Relaxed structures: RbBC4N4

One point defect at a time was put into RbBC4N4: C-on-B antisite; N-on-C antisite; Rb vacancy. The perfect cell has 40 atoms. Its lattice was held, and the atoms relaxed.

RbBC4N4 (I41/a), relaxed in r2SCAN+D3(BJ)-ATM:
{"group": "I4_1/a", "origin": 2, "cell": {"a": 7.086, "c": 14.503}, "sites": [["B", "4b", 0, 0.25, 0.625], ["C", "16f", 0.111, 0.1029, 0.6869], ["N", "16f", 0.1938, 0.494, 0.2701], ["Rb", "4a", 0, 0.25, 0.125]]}

A neutral C-on-B antisite in RbBC4N4 (I41/a), 40-atom cell, spin-polarized, relaxed in r2SCAN:
{"group": "C2", "cell": {"a": 10.079, "b": 14.626, "c": 10.079, "beta": 90.0}, "sites": [["B", "2a", 0, 0.5005, 0], ["B", "4c", 0.2473, 0.2518, 0.75], ["C", "2b", 0, 0.9966, 0.5], ["C", "4c", 0.012, 0.057, 0.3815], ["C", "4c", 0.0189, 0.562, 0.8718], ["C", "4c", 0.1166, 0.9354, 0.5287], ["C", "4c", 0.1179, 0.312, 0.7304], ["C", "4c", 0.1245, 0.8134, 0.2319], ["C", "4c", 0.1283, 0.4392, 0.0194], ["C", "4c", 0.2282, 0.1907, 0.8786], ["C", "4c", 0.2332, 0.6897, 0.3774], ["N", "4c", 0.021, 0.3528, 0.7163], ["N", "4c", 0.0285, 0.8554, 0.219], ["N", "4c", 0.0322, 0.605, 0.7767], ["N", "4c", 0.0482, 0.0931, 0.2851], ["N", "4c", 0.2135, 0.1479, 0.9736], ["N", "4c", 0.2192, 0.6461, 0.4718], ["N", "4c", 0.2216, 0.9023, 0.5209], ["N", "4c", 0.2235, 0.3966, 0.034], ["Rb", "2a", 0, 0.9999, 0], ["Rb", "2b", 0, 0.5004, 0.5], ["Rb", "4c", 0.248, 0.7508, 0.7462]]}

A neutral C-on-B antisite in RbBC4N4 (I41/a), 40-atom cell, spin-polarized, relaxed in PBEsol:
{"group": "C2", "cell": {"a": 10.081, "b": 14.594, "c": 10.081, "beta": 90.0}, "sites": [["B", "2a", 0, 0.5002, 0], ["B", "4c", 0.2476, 0.2523, 0.7492], ["C", "2b", 0, 0.9955, 0.5], ["C", "4c", 0.0142, 0.0562, 0.3823], ["C", "4c", 0.0207, 0.5618, 0.8726], ["C", "4c", 0.1159, 0.9343, 0.531], ["C", "4c", 0.1185, 0.3121, 0.7282], ["C", "4c", 0.1252, 0.8143, 0.232], ["C", "4c", 0.1277, 0.439, 0.0211], ["C", "4c", 0.227, 0.1913, 0.8772], ["C", "4c", 0.2314, 0.6899, 0.3772], ["N", "4c", 0.0208, 0.353, 0.7133], ["N", "4c", 0.0291, 0.8573, 0.2187], ["N", "4c", 0.0358, 0.6053, 0.7774], ["N", "4c", 0.0521, 0.0939, 0.287], ["N", "4c", 0.2102, 0.1479, 0.9723], ["N", "4c", 0.2159, 0.6455, 0.4715], ["N", "4c", 0.2219, 0.9012, 0.5249], ["N", "4c", 0.2234, 0.3962, 0.0372], ["Rb", "2a", 0, 0.9999, 0], ["Rb", "2b", 0, 0.4999, 0.5], ["Rb", "4c", 0.2482, 0.7507, 0.7458]]}

A neutral C-on-B antisite in RbBC4N4 (I41/a), 40-atom cell, spin-polarized, relaxed in r2SCAN+D3(BJ)-ATM:
{"group": "C2", "cell": {"a": 10.021, "b": 14.503, "c": 10.021, "beta": 90.0}, "sites": [["B", "2a", 0, 0.5006, 0], ["B", "4c", 0.247, 0.2519, 0.75], ["C", "2b", 0, 0.9966, 0.5], ["C", "4c", 0.0109, 0.0575, 0.3808], ["C", "4c", 0.0176, 0.5626, 0.871], ["C", "4c", 0.1168, 0.3126, 0.7316], ["C", "4c", 0.1174, 0.9348, 0.5277], ["C", "4c", 0.124, 0.8139, 0.2331], ["C", "4c", 0.1291, 0.4388, 0.0181], ["C", "4c", 0.2292, 0.1902, 0.8794], ["C", "4c", 0.2349, 0.6892, 0.3782], ["N", "4c", 0.0193, 0.3539, 0.7186], ["N", "4c", 0.0272, 0.8562, 0.221], ["N", "4c", 0.0299, 0.6059, 0.7752], ["N", "4c", 0.0459, 0.0942, 0.2838], ["N", "4c", 0.2157, 0.147, 0.9751], ["N", "4c", 0.222, 0.6449, 0.4729], ["N", "4c", 0.2228, 0.9012, 0.5183], ["N", "4c", 0.2249, 0.3957, 0.0317], ["Rb", "2a", 0, 0.9999, 0], ["Rb", "2b", 0, 0.5005, 0.5], ["Rb", "4c", 0.2479, 0.7509, 0.7461]]}

A neutral Rb vacancy in RbBC4N4 (I41/a), 40-atom cell, spin-polarized, relaxed in r2SCAN:
{"group": "C2", "cell": {"a": 10.079, "b": 14.626, "c": 10.079, "beta": 90.0}, "sites": [["B", "2a", 0, 0.4982, 0], ["B", "2b", 0, 0.0016, 0.5], ["B", "4c", 0.2486, 0.7504, 0.2514], ["C", "4c", 0.0156, 0.5588, 0.8711], ["C", "4c", 0.0156, 0.0665, 0.375], ["C", "4c", 0.1196, 0.812, 0.2431], ["C", "4c", 0.1223, 0.3109, 0.7319], ["C", "4c", 0.1252, 0.4333, 0.0136], ["C", "4c", 0.1285, 0.9406, 0.5178], ["C", "4c", 0.2327, 0.6875, 0.3788], ["C", "4c", 0.2419, 0.1906, 0.879], ["N", "4c", 0.0212, 0.8525, 0.2399], ["N", "4c", 0.0271, 0.3538, 0.718], ["N", "4c", 0.0272, 0.1167, 0.2872], ["N", "4c", 0.0274, 0.6009, 0.7748], ["N", "4c", 0.2143, 0.384, 0.0241], ["N", "4c", 0.2181, 0.6444, 0.4737], ["N", "4c", 0.2242, 0.898, 0.5305], ["N", "4c", 0.2393, 0.1501, 0.9775], ["Rb", "2b", 0, 0.4989, 0.5], ["Rb", "4c", 0.2469, 0.7497, 0.7521]]}

A neutral Rb vacancy in RbBC4N4 (I41/a), 40-atom cell, spin-polarized, relaxed in PBEsol:
{"group": "C2", "cell": {"a": 10.081, "b": 14.594, "c": 10.081, "beta": 90.0}, "sites": [["B", "2a", 0, 0.4977, 0], ["B", "2b", 0, 0.0021, 0.5], ["B", "4c", 0.2471, 0.7503, 0.2516], ["C", "4c", 0.0173, 0.5581, 0.8715], ["C", "4c", 0.0176, 0.0673, 0.376], ["C", "4c", 0.1183, 0.812, 0.2455], ["C", "4c", 0.1242, 0.3106, 0.7304], ["C", "4c", 0.1244, 0.4326, 0.0157], ["C", "4c", 0.1278, 0.9413, 0.5198], ["C", "4c", 0.2311, 0.6861, 0.377], ["C", "4c", 0.244, 0.1924, 0.8801], ["N", "4c", 0.0189, 0.8524, 0.2437], ["N", "4c", 0.0286, 0.3539, 0.7151], ["N", "4c", 0.0302, 0.6001, 0.7744], ["N", "4c", 0.031, 0.1184, 0.2885], ["N", "4c", 0.2133, 0.3826, 0.0282], ["N", "4c", 0.2159, 0.642, 0.4717], ["N", "4c", 0.2241, 0.8984, 0.5336], ["N", "4c", 0.2417, 0.153, 0.9805], ["Rb", "2b", 0, 0.4981, 0.5], ["Rb", "4c", 0.246, 0.7495, 0.7515]]}

A neutral Rb vacancy in RbBC4N4 (I41/a), 40-atom cell, spin-polarized, relaxed in r2SCAN+D3(BJ)-ATM:
{"group": "C2", "cell": {"a": 10.021, "b": 14.503, "c": 10.021, "beta": 90.0}, "sites": [["B", "2a", 0, 0.4985, 0], ["B", "2b", 0, 0.0015, 0.5], ["B", "4c", 0.2497, 0.7503, 0.2501], ["C", "4c", 0.0145, 0.5598, 0.8704], ["C", "4c", 0.0148, 0.0663, 0.3737], ["C", "4c", 0.1202, 0.8124, 0.2402], ["C", "4c", 0.1207, 0.3116, 0.7339], ["C", "4c", 0.1266, 0.4337, 0.0122], ["C", "4c", 0.1292, 0.9398, 0.5168], ["C", "4c", 0.234, 0.6877, 0.379], ["C", "4c", 0.2403, 0.1887, 0.8797], ["N", "4c", 0.0216, 0.8537, 0.2366], ["N", "4c", 0.0253, 0.3553, 0.7205], ["N", "4c", 0.0258, 0.6024, 0.7737], ["N", "4c", 0.026, 0.1164, 0.2846], ["N", "4c", 0.2169, 0.3845, 0.0217], ["N", "4c", 0.2198, 0.6447, 0.4749], ["N", "4c", 0.2253, 0.8966, 0.5288], ["N", "4c", 0.2372, 0.1465, 0.9777], ["Rb", "2b", 0, 0.4994, 0.5], ["Rb", "4c", 0.2469, 0.7499, 0.7538]]}
